Relaxed structures: BaMgGe

Films of BaMgGe with (100) faces were cut to different thicknesses. Each has the bulk's composition, and bare surfaces. The in-plane lattice was held at the bulk's, and all atoms relaxed.

BaMgGe (P4/nmm), relaxed in PBEsol (GPAW):
{"group": "P4/nmm", "origin": 2, "cell": {"a": 4.633, "c": 7.812}, "sites": [["Ba", "2c", 0.25, 0.25, 0.3404], ["Ge", "2c", 0.25, 0.25, 0.7912], ["Mg", "2a", 0.25, 0.75, 0]]}

The (100) surface of BaMgGe (P4/nmm), 4.6 Å film, relaxed in PBEsol (GPAW):
6
Lattice="4.6329 0 0 0 7.8122 0 0 0 15.3165" pbc="T T F"
Ba 2.316 4.333 5.908
Mg 0 0.793 7.082
Ge 0 5.926 7.367
Ge 2.316 1.886 7.95
Mg 2.316 7.019 8.234
Ba 0 3.479 9.409

The (100) surface of BaMgGe (P4/nmm), 6.9 Å film, relaxed in PBEsol (GPAW):
9
Lattice="4.6329 0 0 0 7.8122 0 0 0 17.633" pbc="T T F"
Mg 0 0.254 6.413
Ge 2.316 1.531 6.534
Ba 2.316 5.103 6.483
Ba 0 2.593 8.816
Ge 0 6.08 8.816
Mg 2.316 7.772 8.816
Ge 2.316 1.531 11.099
Ba 2.316 5.103 11.15
Mg 0 0.254 11.22

The (100) surface of BaMgGe (P4/nmm), 9.3 Å film, relaxed in PBEsol (GPAW):
12
Lattice="4.6329 0 0 0 7.8122 0 0 0 19.9495" pbc="T T F"
Ba 2.316 5.295 6.405
Mg 0 0.614 6.597
Ge 2.316 1.99 6.846
Ge 0 6.306 8.544
Mg 2.316 0.118 8.832
Ba 0 2.806 9.08
Ba 2.316 5.006 10.869
Mg 0 7.694 11.117
Ge 2.316 1.506 11.405
Ge 0 5.822 13.103
Mg 2.316 7.199 13.352
Ba 0 2.518 13.545

The (100) surface of BaMgGe (P4/nmm), 11.6 Å film, relaxed in PBEsol (GPAW):
15
Lattice="4.6329 0 0 0 7.8122 0 0 0 22.266" pbc="T T F"
Ba 2.316 5.119 6.417
Mg 0 0.325 6.487
Ge 2.316 1.654 6.609
Ge 0 6.098 8.676
Mg 2.316 7.768 8.767
Ba 0 2.626 8.879
Ge 2.316 1.473 11.133
Ba 2.316 5.099 11.133
Mg 0 7.721 11.133
Ba 0 2.626 13.387
Mg 2.316 7.768 13.499
Ge 0 6.098 13.59
Ge 2.316 1.654 15.657
Mg 0 0.325 15.779
Ba 2.316 5.119 15.849
